Relaxed structures: LiGaS2

In LiGaS2, every Ga atom was replaced by Al, Sc or In. Each began in the structure of LiGaS2, and the atoms and the lattice relaxed within its symmetry.

LiAlS2 (P3m1), unstable to distortion according to a learned potential, relaxed in PBE (VASP):
{"group": "P3m1", "cell": {"a": 3.854, "c": 19.26}, "sites": [["Al", "1a", 0, 0, 0.3394], ["Al", "1c", "2/3", "1/3", 0.166], ["Al", "1c", "2/3", "1/3", 0.8482], ["Li", "1a", 0, 0, 0.6586], ["Li", "1b", "1/3", "2/3", 0.5], ["Li", "1b", "1/3", "2/3", 0.9879], ["S", "1a", 0, 0, 0.4474], ["S", "1a", 0, 0, 0.8013], ["S", "1b", "1/3", "2/3", 0.1322], ["S", "1b", "1/3", "2/3", 0.6206], ["S", "1c", "2/3", "1/3", 0.2873], ["S", "1c", "2/3", "1/3", 0.961]]}

LiScS2 (P3m1), relaxed in PBE (VASP):
{"group": "P3m1", "cell": {"a": 3.985, "c": 19.775}, "sites": [["Li", "1a", 0, 0, 0.6209], ["Li", "1b", "1/3", "2/3", 0.5287], ["Li", "1b", "1/3", "2/3", 0.9581], ["S", "1a", 0, 0, 0.4983], ["S", "1a", 0, 0, 0.799], ["S", "1b", "1/3", "2/3", 0.1479], ["S", "1b", "1/3", "2/3", 0.6609], ["S", "1c", "2/3", "1/3", 0.3327], ["S", "1c", "2/3", "1/3", 0.9813], ["Sc", "1a", 0, 0, 0.3791], ["Sc", "1c", "2/3", "1/3", 0.099], ["Sc", "1c", "2/3", "1/3", 0.744]]}

LiInS2 (P3m1), unstable to distortion according to a learned potential, relaxed in PBE (VASP) (doubtful):
{"group": "P3m1", "cell": {"a": 4.122, "c": 19.719}, "sites": [["In", "1a", 0, 0, 0.3556], ["In", "1c", "2/3", "1/3", 0.1605], ["In", "1c", "2/3", "1/3", 0.8378], ["Li", "1a", 0, 0, 0.6503], ["Li", "1b", "1/3", "2/3", 0.5106], ["Li", "1b", "1/3", "2/3", 0.9771], ["S", "1a", 0, 0, 0.4739], ["S", "1a", 0, 0, 0.7863], ["S", "1b", "1/3", "2/3", 0.1164], ["S", "1b", "1/3", "2/3", 0.6287], ["S", "1c", "2/3", "1/3", 0.2923], ["S", "1c", "2/3", "1/3", 0.9603]]}

LiAlS2 (P3m1), held on the lattice of LiGaS2, relaxed in PBE (VASP):
{"group": "P3m1", "cell": {"a": 3.903, "c": 19.432}, "sites": [["Al", "1a", 0, 0, 0.3396], ["Al", "1c", "2/3", "1/3", 0.168], ["Al", "1c", "2/3", "1/3", 0.8487], ["Li", "1a", 0, 0, 0.6552], ["Li", "1b", "1/3", "2/3", 0.499], ["Li", "1b", "1/3", "2/3", 0.9859], ["S", "1a", 0, 0, 0.4468], ["S", "1a", 0, 0, 0.8029], ["S", "1b", "1/3", "2/3", 0.1352], ["S", "1b", "1/3", "2/3", 0.6193], ["S", "1c", "2/3", "1/3", 0.2887], ["S", "1c", "2/3", "1/3", 0.9607]]}
